Relaxed structures: TlHg3O2

In TlHg3O2, every Tl atom was replaced by Na, K or Au. Each began in the structure of TlHg3O2, and the atoms and the lattice relaxed within its symmetry.

TlHg3O2 (Pmma), unstable to distortion according to a learned potential, relaxed in PBE+D3(BJ) (Quantum ESPRESSO):
{"group": "Pmma", "cell": {"a": 7.304, "b": 6.308, "c": 6.017}, "sites": [["Hg", "2d", 0, 0.5, 0.5], ["Hg", "4k", 0.25, 0.2081, 0.9233], ["O", "2e", 0.25, 0, 0.3003], ["O", "2f", 0.25, 0.5, 0.0704], ["Tl", "2c", 0, 0, 0.5]]}

AuHg3O2 (Pmma), held on the lattice of TlHg3O2, relaxed in PBE+D3(BJ) (Quantum ESPRESSO):
{"group": "Pmma", "cell": {"a": 7.304, "b": 6.308, "c": 6.018}, "sites": [["Au", "2c", 0, 0, 0.5], ["Hg", "2d", 0, 0.5, 0.5], ["Hg", "4k", 0.25, 0.2064, 0.9564], ["O", "2e", 0.25, 0, 0.3654], ["O", "2f", 0.25, 0.5, 0.1097]]}
